Relaxed structures: SnS2

Biaxial strain was applied to a sheet of SnS2 in its plane. Positive strain is tensile. Only the atoms relaxed in the strained cells.

A sheet of SnS2, relaxed in PBEsol+D3(BJ) (Quantum ESPRESSO):
3
Lattice="-1.8103 3.1356 0 -1.8103 -3.1356 0 0 0 15.8767" pbc="T T F"
S -1.81 1.045 6.455
Sn 0 0 7.938
S -1.81 -1.045 9.422

A sheet of SnS2, relaxed in SCAN (VASP):
3
Lattice="-1.8303 3.1702 0 -1.8303 -3.1702 0 0 0 15.8767" pbc="T T F"
S -1.83 1.057 6.474
Sn 0 0 7.938
S -1.83 -1.057 9.403

A sheet of SnS2, +1% biaxial strain in its plane, relaxed in r2SCAN (VASP):
3
Lattice="-1.8532 3.2098 0 -1.8532 -3.2098 0 0 0 15.8767" pbc="T T F"
S -1.853 1.07 6.489
Sn 0 0 7.938
S -1.853 -1.07 9.388

A sheet of SnS2, +1% biaxial strain in its plane, relaxed in PBEsol (ABINIT):
3
Lattice="-1.8417 3.19 0 -1.8417 -3.19 0 0 0 15.8767" pbc="T T F"
S -1.842 1.063 6.477
Sn 0 0 7.938
S -1.842 -1.063 9.399

A sheet of SnS2, +1% biaxial strain in its plane, relaxed in PBEsol+D3(BJ) (Quantum ESPRESSO):
3
Lattice="-1.8285 3.167 0 -1.8285 -3.167 0 0 0 15.8767" pbc="T T F"
S -1.828 1.056 6.468
Sn 0 0 7.938
S -1.828 -1.056 9.409

A sheet of SnS2, +1% biaxial strain in its plane, relaxed in SCAN (VASP):
3
Lattice="-1.8486 3.2018 0 -1.8486 -3.2018 0 0 0 15.8767" pbc="T T F"
S -1.849 1.067 6.486
Sn 0 0 7.938
S -1.849 -1.067 9.39

A sheet of SnS2, +1% biaxial strain in its plane, relaxed in LDA (CP2K):
3
Lattice="-1.8251 3.1612 0 -1.8251 -3.1612 0 0 0 15.8767" pbc="T T F"
S -1.825 1.054 6.485
Sn 0 0 7.938
S -1.825 -1.054 9.391

A sheet of SnS2, +2% biaxial strain in its plane, relaxed in r2SCAN (VASP):
3
Lattice="-1.8715 3.2416 0 -1.8715 -3.2416 0 0 0 15.8767" pbc="T T F"
S -1.872 1.081 6.501
Sn 0 0 7.938
S -1.872 -1.081 9.375

A sheet of SnS2, +2% biaxial strain in its plane, relaxed in PBEsol (ABINIT):
3
Lattice="-1.86 3.2216 0 -1.86 -3.2216 0 0 0 15.8767" pbc="T T F"
S -1.86 1.074 6.492
Sn 0 0 7.938
S -1.86 -1.074 9.385

A sheet of SnS2, +2% biaxial strain in its plane, relaxed in PBEsol+D3(BJ) (Quantum ESPRESSO):
3
Lattice="-1.8466 3.1984 0 -1.8466 -3.1984 0 0 0 15.8767" pbc="T T F"
S -1.847 1.066 6.481
Sn 0 0 7.938
S -1.847 -1.066 9.396

A sheet of SnS2, +2% biaxial strain in its plane, relaxed in SCAN (VASP):
3
Lattice="-1.8669 3.2335 0 -1.8669 -3.2335 0 0 0 15.8767" pbc="T T F"
S -1.867 1.078 6.501
Sn 0 0 7.938
S -1.867 -1.078 9.375

A sheet of SnS2, +2% biaxial strain in its plane, relaxed in LDA (CP2K):
3
Lattice="-1.8432 3.1925 0 -1.8432 -3.1925 0 0 0 15.8767" pbc="T T F"
S -1.843 1.064 6.497
Sn 0 0 7.938
S -1.843 -1.064 9.379

A sheet of SnS2, +3% biaxial strain in its plane, relaxed in PBEsol+D3(BJ) (Quantum ESPRESSO):
3
Lattice="-1.8647 3.2298 0 -1.8647 -3.2298 0 0 0 15.8767" pbc="T T F"
S -1.865 1.077 6.494
Sn 0 0 7.938
S -1.865 -1.077 9.382

A sheet of SnS2, +3% biaxial strain in its plane, relaxed in SCAN (VASP):
3
Lattice="-1.8852 3.2652 0 -1.8852 -3.2652 0 0 0 15.8767" pbc="T T F"
S -1.885 1.088 6.516
Sn 0 0 7.938
S -1.885 -1.088 9.36
